Relaxed structures: PbS

Films of PbS with (001) faces were cut to different thicknesses. Each has the bulk's composition, and bare surfaces. The in-plane lattice was held at the bulk's, and all atoms relaxed.

The (001) surface of PbS (Fm-3m), 14.8 Å film, relaxed in PBEsol (GPAW):
10
Lattice="4.1674 0 0 0 4.1674 0 0 0 24.8037" pbc="T T F"
S 0 0 6.608
Pb 2.084 2.084 6.604
Pb 0 0 9.401
S 2.084 2.084 9.385
S 0 0 12.402
Pb 2.084 2.084 12.402
Pb 0 0 15.403
S 2.084 2.084 15.419
S 0 0 18.195
Pb 2.084 2.084 18.199
